Relaxed structures: InGa4P4As

In InGa4P4As, one Ga atom in 12 (site 3 of 4) was replaced by Mg, Ge or Sn. All runs used one cell of 30 atoms, in which the atoms and the lattice relaxed.

InGa4P4As (Imm2), relaxed in r2SCAN:
{"group": "Imm2", "cell": {"a": 3.941, "b": 3.941, "c": 28.04}, "sites": [["As", "2b", 0, 0.5, 0.1468], ["Ga", "2a", 0, 0, 0.0002], ["Ga", "2a", 0, 0, 0.198], ["Ga", "2a", 0, 0, 0.4048], ["Ga", "2a", 0, 0, 0.5956], ["In", "2a", 0, 0, 0.8014], ["P", "2b", 0, 0.5, 0.3576], ["P", "2b", 0, 0.5, 0.5479], ["P", "2b", 0, 0.5, 0.7452], ["P", "2b", 0, 0.5, 0.9525]]}

InGa4P4As (Imm2), relaxed in PBEsol:
{"group": "Imm2", "cell": {"a": 3.931, "b": 3.931, "c": 27.954}, "sites": [["As", "2b", 0, 0.5, 0.1468], ["Ga", "2a", 0, 0, 0.0001], ["Ga", "2a", 0, 0, 0.1982], ["Ga", "2a", 0, 0, 0.4047], ["Ga", "2a", 0, 0, 0.5955], ["In", "2a", 0, 0, 0.8015], ["P", "2b", 0, 0.5, 0.3575], ["P", "2b", 0, 0.5, 0.5478], ["P", "2b", 0, 0.5, 0.7454], ["P", "2b", 0, 0.5, 0.9524]]}

InGa4P4As (started in Imm2), relaxed in HSE06:
{"group": "C2", "cell": {"a": 5.585, "b": 28.075, "c": 3.949, "beta": 134.99}, "sites": [["As", "2b", 0, 0.6469, 0.5], ["Ga", "2a", 0, 0.0001, 0], ["Ga", "2a", 0, 0.1982, 0], ["Ga", "2a", 0, 0.4046, 0], ["Ga", "2a", 0, 0.5957, 0], ["In", "2a", 0, 0.8014, 0], ["P", "2b", 0, 0.0479, 0.5], ["P", "2b", 0, 0.2455, 0.5], ["P", "2b", 0, 0.4524, 0.5], ["P", "2b", 0, 0.8573, 0.5]]}

Mg substituting for Ga (site 3 of 4) in InGa4P4As (Imm2), 1 in 12, relaxed in r2SCAN:
30
Lattice="3.9699 3.921 0 7.9334 -3.9145 0 -1.985 -1.9605 -14.1563" pbc="T T T"
P -0.008 -1.971 -12.829
P 3.967 -1.957 -12.847
P 7.942 -1.944 -12.829
Ga 3.971 -3.897 -11.47
Ga 0 0 -11.487
Ga 3.962 -0.017 -11.47
As 5.954 -3.866 -10.084
As 1.98 -0.048 -10.084
As 5.952 0.003 -10.023
Ga 5.933 -1.966 -8.528
Ga 2 -1.949 -8.528
Mg 1.985 1.961 -8.478
P 3.967 -1.957 -7.225
P 7.825 -1.961 -7.153
P 4.079 1.967 -7.153
In 0 0 -5.573
In 4.002 0.003 -5.596
In 7.902 0.004 -5.596
P 2.002 0.011 -4.025
P 5.952 0.003 -3.989
P 9.901 -0.004 -4.025
Ga 5.954 -1.968 -2.681
Ga 1.985 1.961 -2.688
Ga 5.949 1.974 -2.681
P 7.941 -1.963 -1.351
P 3.963 1.969 -1.351
P 3.967 -1.957 -1.349
Ga 0 0 -0.002
Ga 3.961 0.007 -0.007
Ga 7.942 -0.001 -0.007

Mg substituting for Ga (site 3 of 4) in InGa4P4As (Imm2), 1 in 12, relaxed in PBEsol:
30
Lattice="3.9612 3.9067 0 7.9148 -3.899 0 -1.9806 -1.9534 -14.1218" pbc="T T T"
P -0.007 -1.964 -12.802
P 3.957 -1.95 -12.82
P 7.922 -1.935 -12.802
Ga 0 0 -11.466
Ga 3.958 -3.882 -11.446
Ga 3.956 -0.017 -11.446
As 5.94 -3.856 -10.061
As 1.975 -0.043 -10.061
As 5.938 0.004 -9.995
Ga 5.917 -1.962 -8.503
Ga 1.997 -1.938 -8.503
Mg 1.981 1.953 -8.441
P 3.957 -1.95 -7.202
P 7.803 -1.954 -7.129
P 4.073 1.962 -7.129
In 0 0 -5.552
In 3.995 0.002 -5.58
In 7.881 0.006 -5.58
P 2 0.012 -4.019
P 5.938 0.004 -3.98
P 9.876 -0.004 -4.019
Ga 5.94 -1.962 -2.676
Ga 1.981 1.953 -2.683
Ga 5.936 1.969 -2.676
P 7.923 -1.956 -1.352
P 3.953 1.964 -1.352
P 3.957 -1.95 -1.349
Ga 0 0 -0.003
Ga 3.953 0.009 -0.01
Ga 7.923 -0.001 -0.01

Ge substituting for Ga (site 3 of 4) in InGa4P4As (Imm2), 1 in 12, relaxed in r2SCAN:
30
Lattice="3.9758 3.9422 0 7.9533 -3.9439 0 -1.9879 -1.9711 -14.0258" pbc="T T T"
Ga -1.988 -1.971 -14.023
P 0.002 -1.972 -12.693
P 3.977 -1.972 -12.688
P 7.951 -1.972 -12.693
Ga 3.96 -3.949 -11.356
Ga 0 0 -11.361
Ga 3.994 0.005 -11.356
As 5.961 -3.924 -9.935
As 1.993 -0.02 -9.935
As 5.965 -0.001 -9.911
Ga 2.012 -1.975 -8.457
Ga 5.942 -1.969 -8.457
Ge 1.988 1.971 -8.447
P 3.977 -1.972 -7.144
P 7.897 -1.974 -7.138
P 4.032 1.972 -7.138
In 0 0 -5.551
In 3.986 -0.008 -5.555
In 7.943 0.006 -5.555
P 1.993 0.006 -3.998
P 5.965 -0.001 -3.986
P 9.937 -0.008 -3.998
Ga 5.965 -1.977 -2.666
Ga 1.988 1.971 -2.662
Ga 5.964 1.975 -2.666
P 3.977 -1.972 -1.335
P 7.952 -1.975 -1.335
P 3.977 1.973 -1.335
Ga 3.98 0.002 0.001
Ga 7.949 -0.004 0.001

Ge substituting for Ga (site 3 of 4) in InGa4P4As (Imm2), 1 in 12, relaxed in PBEsol:
30
Lattice="3.9654 3.932 0 7.9331 -3.9344 0 -1.9827 -1.966 -13.9789" pbc="T T T"
P 0.003 -1.966 -12.654
P 7.93 -1.968 -12.654
P 3.967 -1.967 -12.648
Ga 3.949 -3.94 -11.322
Ga 0 0 -11.326
Ga 3.985 0.005 -11.322
As 5.945 -3.915 -9.901
As 1.988 -0.02 -9.901
As 5.949 -0.001 -9.876
Ga 2.005 -1.97 -8.423
Ga 5.928 -1.964 -8.423
Ge 1.983 1.966 -8.416
P 3.967 -1.967 -7.112
P 7.885 -1.969 -7.111
P 4.014 1.966 -7.111
In 0 0 -5.53
In 3.973 -0.008 -5.533
In 7.925 0.006 -5.533
P 1.986 0.005 -3.985
P 5.949 -0.001 -3.977
P 9.912 -0.008 -3.985
Ga 5.95 -1.972 -2.659
Ga 1.983 1.966 -2.654
Ga 5.949 1.969 -2.659
P 3.967 -1.967 -1.334
P 7.931 -1.97 -1.334
P 3.967 1.968 -1.334
Ga 0 0 0
Ga 3.97 0.002 -0.001
Ga 7.928 -0.004 -0.001

Ge substituting for Ga (site 3 of 4) in InGa4P4As (Imm2), 1 in 12, relaxed in HSE06:
30
Lattice="3.988 3.9478 0 7.9779 -3.9497 0 -1.994 -1.9739 -14.0354" pbc="T T T"
P 0.002 -1.974 -12.702
P 3.989 -1.975 -12.695
P 7.976 -1.975 -12.702
Ga 3.974 -3.956 -11.359
Ga 0 0 -11.364
Ga 4.004 0.006 -11.359
As 5.979 -3.935 -9.934
As 1.999 -0.015 -9.934
As 5.983 -0.001 -9.913
Ga 2.021 -1.977 -8.453
Ga 5.957 -1.972 -8.453
Ge 1.994 1.974 -8.44
P 3.989 -1.975 -7.133
P 7.921 -1.976 -7.136
P 4.045 1.974 -7.136
In 0 0 -5.559
In 4.001 -0.005 -5.56
In 7.965 0.003 -5.56
P 1.999 0.006 -4.015
P 5.983 -0.001 -3.999
P 9.967 -0.008 -4.015
Ga 5.983 -1.981 -2.675
Ga 1.994 1.974 -2.673
Ga 5.983 1.979 -2.675
P 3.989 -1.975 -1.343
P 7.977 -1.979 -1.344
P 3.989 1.977 -1.344
Ga 0 0 0
Ga 3.992 0.002 -0.001
Ga 7.974 -0.004 -0.001

Sn substituting for Ga (site 3 of 4) in InGa4P4As (Imm2), 1 in 12, relaxed in r2SCAN:
30
Lattice="4.0047 3.9623 0 8.0129 -3.9659 0 -2.0024 -1.9811 -14.0629" pbc="T T T"
P -0.003 -1.99 -12.752
P 4.006 -1.983 -12.76
P 8.015 -1.976 -12.752
Ga 3.978 -3.957 -11.426
Ga 0 0 -11.449
Ga 4.035 -0.009 -11.426
As 6.005 -3.859 -10.039
As 2.008 -0.106 -10.039
As 6.009 -0.002 -9.959
Ga 2.058 -2.009 -8.494
Ga 5.955 -1.956 -8.494
Sn 2.002 1.981 -8.444
P 4.006 -1.983 -7.161
P 7.836 -1.987 -7.071
P 4.182 1.983 -7.071
In 0 0 -5.495
In 4.033 -0.031 -5.535
In 7.984 0.027 -5.535
P 2.022 0.01 -3.988
P 6.009 -0.002 -3.962
P 9.995 -0.014 -3.988
Ga 6.013 -1.992 -2.652
Ga 2.002 1.981 -2.652
Ga 6.005 1.989 -2.652
P 4.006 -1.983 -1.339
P 8.016 -1.992 -1.34
P 4.002 1.988 -1.34
Ga 0 0 -0.008
Ga 4.005 0.005 -0.013
Ga 8.012 -0.009 -0.013

Sn substituting for Ga (site 3 of 4) in InGa4P4As (Imm2), 1 in 12, relaxed in PBEsol:
30
Lattice="3.9892 3.9557 0 7.97 -3.9473 0 -1.9946 -1.9779 -14.0283" pbc="T T T"
P -0.004 -1.985 -12.722
P 3.985 -1.974 -12.729
P 7.974 -1.962 -12.722
Ga 3.951 -3.943 -11.403
Ga 0 0 -11.428
Ga 4.019 -0.004 -11.403
As 5.972 -3.836 -10.015
As 1.999 -0.112 -10.015
As 5.98 0.004 -9.93
Ga 2.04 -2.003 -8.463
Ga 5.93 -1.944 -8.463
Sn 1.995 1.978 -8.439
P 3.985 -1.974 -7.133
P 7.818 -1.973 -7.049
P 4.141 1.982 -7.049
In 0 0 -5.479
In 4.007 -0.028 -5.518
In 7.952 0.037 -5.518
P 2.011 0.01 -3.975
P 5.98 0.004 -3.956
P 9.948 -0.001 -3.975
Ga 5.981 -1.979 -2.647
Ga 1.995 1.978 -2.647
Ga 5.978 1.988 -2.647
P 3.985 -1.974 -1.337
P 7.975 -1.977 -1.338
P 3.985 1.986 -1.338
Ga 0 0 -0.012
Ga 3.986 0.009 -0.015
Ga 7.974 0 -0.015

Sn substituting for Ga (site 3 of 4) in InGa4P4As (Imm2), 1 in 12, relaxed in HSE06:
30
Lattice="4.0151 3.97 0 8.0204 -3.9601 0 -2.0076 -1.985 -14.0601" pbc="T T T"
P 4.01 -1.98 -12.752
P -0.004 -1.989 -12.749
P 8.025 -1.971 -12.749
Ga 3.979 -3.96 -11.421
Ga 0 0 -11.444
Ga 4.041 0 -11.421
As 6.009 -3.867 -10.026
As 2.011 -0.093 -10.026
As 6.018 0.005 -9.953
Ga 2.059 -2.009 -8.481
Ga 5.961 -1.952 -8.481
Sn 2.008 1.985 -8.431
P 4.01 -1.98 -7.145
P 7.858 -1.981 -7.069
P 4.177 1.991 -7.069
In 0 0 -5.5
In 4.037 -0.023 -5.537
In 7.999 0.033 -5.537
P 2.024 0.012 -3.999
P 6.018 0.005 -3.976
P 10.012 -0.002 -3.999
Ga 6.018 -1.986 -2.659
Ga 2.008 1.985 -2.659
Ga 6.017 1.996 -2.659
P 4.01 -1.98 -1.344
P 8.025 -1.984 -1.346
P 4.011 1.994 -1.346
Ga 0 0 -0.009
Ga 4.012 0.009 -0.013
Ga 8.023 0.001 -0.013
